Crystal record: Y2Cd3Si2 (C2/m)

Y2Cd3Si2 was built from Y2Al3Si2 (C2/m) by replacing Al by Cd.

Structure relaxed by r2SCAN in a DFT program. Relaxed separately: PBEsol and the machine-learned potential PET-OMat-S.

Computing times, on virtual CPUs of a shared AMD EPYC server
Method | k-points | One run
r2SCAN | 11×11×6 | 2.7 min on 1 CPU
PBEsol | 11×11×6 | 74 s on 1 CPU
r2SCAN+rVV10 | 11×11×6 | 98 s on 1 CPU
PET-OMat-S | n/a | under 1 s on 1 CPU
One run is the wall time to compute the 7-atom cell from scratch, at fixed geometry with those k-points, plus any analysis of its bands, orbitals and charges, which differs between methods.

The density of states is a broadened average over interpolated bands, and can be 20% or more from the value at the Fermi level itself.

data_Y2Cd3Si2
_symmetry_space_group_name_H-M 'C2/m'
_symmetry_Int_Tables_number 12
_cell_length_a 10.468
_cell_length_b 4.239
_cell_length_c 6.833
_cell_angle_alpha 90
_cell_angle_beta 97.78
_cell_angle_gamma 90
loop_
_atom_site_label
_atom_site_fract_x
_atom_site_fract_y
_atom_site_fract_z
Cd1 0 0 0
Cd2 0.3096 0 0.1387
Si1 0.0838 0 0.6329
Y1 0.6274 0 0.3519

Formation energy (eV/atom): r2SCAN gives −0.479, PBEsol gives −0.497, PET-OMat-S gives −0.438
Volume per atom (Å³): r2SCAN gives 21.46, PBEsol gives 20.71, PET-OMat-S gives 21.80
Bulk modulus (GPa): r2SCAN gives 76, PBEsol gives 81, PET-OMat-S gives 66
Density of states at E_F (states/eV per atom): r2SCAN gives 0.43, PBEsol gives 0.44
Shear modulus (GPa): r2SCAN gives 40, PBEsol gives 45, PET-OMat-S gives 34
Debye temperature from elasticity (K): r2SCAN gives 301, PBEsol gives 316, PET-OMat-S gives 277
Highest phonon at Γ (cm⁻¹): PBEsol gives 407, PET-OMat-S gives 405

It has no band gap in r2SCAN.

At 0 K, PBEsol finds no imaginary vibration at the zone centre.